Computed properties of Ca5YAg3 (Amm2)

This crystal was modelled from Ca2Ag (I4/mcm; itself a constructed crystal) by relaxing it anew from a structure of space group P-62m, then replacing 16.7% of the Ca by Y in an ordered pattern.

Structure relaxed by r2SCAN in the program VASP. Also run on that structure: the hybrid HSE06 (VASP). Relaxed separately: PBEsol (VASP).

Computing times, on virtual CPUs of a shared Intel Xeon server
Method | k-points | One run
r2SCAN (VASP) | 4×4×7 | not given
r2SCAN (GPAW) | 4×4×7 | 19 min on 8 CPUs
PBEsol (VASP) | 4×4×7 | not given
rMS-RPBEl (VASP) | 4×4×7 | not given
HSE06 (VASP) | 4×4×6 | not given
One run is the wall time to compute the 9-atom cell from scratch, at fixed geometry with those k-points, plus any analysis of its bands, orbitals and charges, which differs between methods. HSE06 (VASP) takes its exact exchange from every second k-point along each axis.

HSE06 tends to make a metal's bands too wide and its moments too large, so a GGA is often nearer to measurement. The density of states is a broadened average over interpolated bands, and can be 20% or more from the value at the Fermi level itself.

Formation energy (eV/atom): r2SCAN gives −0.174, PBEsol gives −0.173
Volume per atom (Å³): r2SCAN gives 29.86, PBEsol gives 28.62
Density of states within 0.4 eV of E_F (states/eV per atom): r2SCAN gives 0.81, HSE06 gives 0.61, PBEsol gives 0.91

It has no band gap in r2SCAN, and the states at the Fermi level are mainly Ca d, Y d and Ag p. It has none in HSE06 either.

At 0 K, the machine-learned potential PET-OMat-S finds a vibration that is very soft or unstable. Its r2SCAN energy of mixing from Ca2Ag and Y2Ag in the P-62m structure is +40 meV/atom.

The crystal is orthorhombic (Amm2). Its primitive cell in JSON:
{"lattice_angstrom": [[8.2348, 0.0, 0.0], [-4.1174, 6.9909, 0.0], [0.0, 0.0, 4.6689]], "species": ["Y", "Ca", "Ca", "Ca", "Ca", "Ca", "Ag", "Ag", "Ag"], "fractional": [[0.4073, 0.0, 0.0], [0.5898, 0.5934, 0.0], [0.9964, 0.4066, 0.0], [0.7467, 0.0, 0.5], [0.2604, 0.2634, 0.5], [0.997, 0.7366, 0.5], [0.0147, 0.0, 0.0], [0.3364, 0.685, 0.5], [0.6513, 0.315, 0.5]]}